Crystal record: Ti4Ga3Al (Pmmm)

The starting structure is that of TiGa (P4/mmm), with 1/4 of the Ga replaced by Al in one ordered arrangement.

We optimised the atoms and lattice with plane-wave PBEsol in Quantum ESPRESSO, keeping the symmetry. We then ran rSCAN (VASP) on the result. For comparison we relaxed it with the machine-learned potential MACE-MPA-0.

Computing times, on virtual CPUs of a shared server
Method | k-points | One run
PBEsol (Quantum ESPRESSO) | 14×7×5 | 3.4 min on 8 CPUs
rSCAN (VASP) | 14×7×5 | not given
MACE-MPA-0 | n/a | under 1 s on 1 CPU
One run is the wall time to compute the 8-atom cell from scratch, at fixed geometry with those k-points, plus any analysis of its bands, orbitals and charges, which differs between methods.

The density of states is a broadened average over interpolated bands, and can be 20% or more from the value at the Fermi level itself.

Orthorhombic, Pmmm (No. 47), with a = 2.782 Å, b = 5.548 Å, c = 7.903 Å
Al 1a (0, 0, 0)
Ti 4v (1/2, 0.251, 0.253)
Ga 1c (0, 0, 1/2), 1e (0, 1/2, 0), 1g (0, 1/2, 1/2)

At 0 K, MACE-MPA-0 finds no imaginary vibration in a supercell of 64 atoms.

Property | Method and value
Formation energy (eV/atom) | PBEsol gives −0.500, MACE-MPA-0 gives −0.465
Volume per atom (Å³) | PBEsol gives 15.25, MACE-MPA-0 gives 15.78
Bulk modulus (GPa) | MACE-MPA-0 gives 123
Density of states at E_F (states/eV per atom) | PBEsol gives 0.76, rSCAN gives 0.67

It has no band gap in PBEsol, and the states at the Fermi level are mainly Ti d.